Computed properties of NbBiI (P3m1)

NbBiI was derived from NbAsI (P3m1; itself made from CrTe2 by substitution) by replacing As by Bi.

We optimised the atoms and lattice with plane-wave PBE+D3(BJ) in VASP, keeping the symmetry.

Computing times, on virtual CPUs of a shared server
Method | k-points | One run
PBE+D3(BJ) (VASP) | 12×12×6 | 80 s on 1 CPU
r2SCAN (VASP) | 12×12×6 | 5.6 min on 1 CPU
One run is the wall time to compute the 3-atom cell from scratch, at fixed geometry with those k-points, plus any analysis of its bands, orbitals and charges, which differs between methods.

The cell's proportions changed by 28% as it relaxed. A machine-learned potential finds that this structure, once disturbed, distorts and gains at least 66 meV per atom. The density of states is a broadened average over interpolated bands, and can be 20% or more from the value at the Fermi level itself. The formation energy's elemental references include the I2 molecule. The Fermi velocity is from interpolated bands, which at times puts it 10 to 20% too low.

data_NbBiI
_symmetry_space_group_name_H-M 'P3m1'
_symmetry_Int_Tables_number 156
_cell_length_a 3.45
_cell_length_b 3.45
_cell_length_c 7.766
_cell_angle_alpha 90
_cell_angle_beta 90
_cell_angle_gamma 120
loop_
_atom_site_label
_atom_site_fract_x
_atom_site_fract_y
_atom_site_fract_z
Bi1 0.6667 0.3333 0.7807
Nb1 0 0 0.4842
I1 0.3333 0.6667 0.2351

Property | PBE+D3(BJ)
Formation energy (eV/atom) | −0.113
Volume per atom (Å³) | 26.68
Density of states at E_F (states/eV per atom) | 1.05
Mean Fermi velocity (10⁵ m/s) | 2.8

It has no band gap in PBE+D3(BJ), and the states at the Fermi level are mainly Nb d.